Computed properties of Hg2Zn4Se5Te (P3m1)

The starting structure is that of ZnSe (P6_3mc), with 1/3 of the Zn replaced by Hg and 1/6 of the Se replaced by Te in one ordered arrangement.

VASP relaxed the cell in r2SCAN, with PBE PAW potentials (Zn, Se, Te, Hg), a 450 eV cutoff, Gaussian smearing of 0.02 eV. A copy was also relaxed with PBEsol (VASP) and the machine-learned potential SevenNet-0+D3(BJ).

Computing times, on virtual CPUs of a shared Intel Xeon server
Method | k-points | One run
r2SCAN (VASP) | 7×7×1 | not given
r2SCAN (GPAW) | 7×7×1 | 4.3 min on 8 CPUs
PBEsol (VASP) | 7×7×1 | not given
r2SCAN+D3(BJ) (GPAW) | 7×7×1 | 7 min on 4 CPUs
HSE06 (VASP) | 4×4×1 | not given
SevenNet-0+D3(BJ) | n/a | under 1 s on 1 CPU
One run is the wall time to compute the 12-atom cell from scratch, at fixed geometry with those k-points, plus any analysis of its bands, orbitals and charges, which differs between methods.

The crystal is trigonal (P3m1). Its primitive cell in extended XYZ format, in Å:
12
Lattice="4.1476 0 0 -2.0738 3.5919 0 0 0 20.7996" pbc="T T T"
Zn 0 2.395 0.136
Zn 2.074 1.197 3.357
Zn 0 2.395 6.567
Zn 0 2.395 13.96
Se 0 2.395 2.598
Se 2.074 1.197 5.82
Se 2.074 1.197 13.221
Se 0 2.395 16.41
Se 2.074 1.197 20.182
Te 0 2.395 9.21
Hg 2.074 1.197 10.603
Hg 2.074 1.197 17.533

Formation energy (eV/atom): r2SCAN gives −0.562, PBEsol gives −0.432, SevenNet-0+D3(BJ) gives −0.452
Bulk modulus (GPa): PBEsol gives 55, SevenNet-0+D3(BJ) gives 53
Shear modulus (GPa): PBEsol gives 20, SevenNet-0+D3(BJ) gives 11

At 0 K, PBEsol finds no imaginary vibration at the zone centre, though SevenNet-0+D3(BJ) finds it unstable, with imaginary vibration in a supercell of 48 atoms (down to 25i cm⁻¹).